Relaxed structures: Sb

The crystal structure of Sb was changed from I41/amd to P21/m, Im-3m or Cmce. The composition was held, and the atoms and the lattice relaxed within each structure's symmetry.

Sb (I41/amd), unstable to distortion according to a learned potential, relaxed in TPSS (VASP):
{"group": "I4_1/amd", "origin": 2, "cell": {"a": 6.047, "c": 3.172}, "sites": [["Sb", "4a", 0, 0.25, 0.875]]}

Sb (P4/mmm), unstable to distortion according to a learned potential, relaxed in TPSS (VASP):
{"group": "P4/mmm", "cell": {"a": 3.102, "c": 3.073}, "sites": [["Sb", "1b", 0, 0, 0.5]]}

Sb (Im-3m), unstable to distortion according to a learned potential, relaxed in TPSS (VASP):
{"group": "Im-3m", "cell": {"a": 3.762}, "sites": [["Sb", "2a", 0, 0, 0]]}

Sb (Cmmm), unstable to distortion according to a learned potential, relaxed in r2SCAN (VASP):
{"group": "Cmmm", "cell": {"a": 4.355, "b": 4.38, "c": 3.086}, "sites": [["Sb", "2b", 0, 0.5, 0]]}

Sb (Cmmm), unstable to distortion according to a learned potential, relaxed in TPSS (VASP):
{"group": "Cmmm", "cell": {"a": 4.353, "b": 4.397, "c": 3.096}, "sites": [["Sb", "2b", 0, 0.5, 0]]}
